Trigonal Al2WHfN4 from first principles

This crystal was built from Cr2WMoN4 (P3m1; itself made from MoN by substitution) by replacing Mo by Hf, then replacing Cr by Al.

Method
The geometry is from PBEsol (VASP, 520 eV cutoff) under symmetry constraints. Values from the machine-learned potential PET-OMat-S follow a separate relaxation.

Computing times, on virtual CPUs of a shared server
Method | k-points | One run
PBEsol (VASP) | 12×12×2 | 4.2 min on 8 CPUs
r2SCAN (VASP) | 12×12×2 | 8.8 min on 16 CPUs
PET-OMat-S | n/a | under 1 s on 1 CPU
One run is the wall time to compute the 16-atom cell from scratch, at fixed geometry with those k-points, plus any analysis of its bands, orbitals and charges, which differs between methods.

A machine-learned potential finds that this structure, once disturbed, distorts and gains at least 140 meV per atom. The density of states is a broadened average over interpolated bands, and can be 20% or more from the value at the Fermi level itself.

Properties
Formation energy (eV/atom): PBEsol gives −0.943, PET-OMat-S gives −0.852
Volume per atom (Å³): PBEsol gives 9.79, PET-OMat-S gives 10.04
Density of states within 0.4 eV of E_F (states/eV per atom): PBEsol gives 0.25

It has no band gap in PBEsol, and the states at the Fermi level are mainly W d and Hf d.

Stability
At 0 K, PET-OMat-S finds it unstable, with imaginary vibration at the zone centre (down to 133i cm⁻¹).

Structure
data_Al2WHfN4
_symmetry_space_group_name_H-M 'P3m1'
_symmetry_Int_Tables_number 156
_cell_length_a 2.886
_cell_length_b 2.886
_cell_length_c 21.724
_cell_angle_alpha 90
_cell_angle_beta 90
_cell_angle_gamma 120
loop_
_atom_site_label
_atom_site_fract_x
_atom_site_fract_y
_atom_site_fract_z
N1 0.3333 0.6667 0.1873
N2 0.6667 0.3333 0.3279
N3 0.6667 0.3333 0.4471
N4 0.3333 0.6667 0.0712
N5 0.3333 0.6667 0.6921
N6 0.6667 0.3333 0.8012
N7 0.6667 0.3333 0.9272
N8 0.3333 0.6667 0.5556
Al1 0 0 0.1288
Al2 0 0 0.3799
Al3 0 0 0.7427
Al4 0 0 0.4959
Hf1 0 0 0.2551
Hf2 0 0 0.002
W1 0 0 0.6195
W2 0 0 0.8665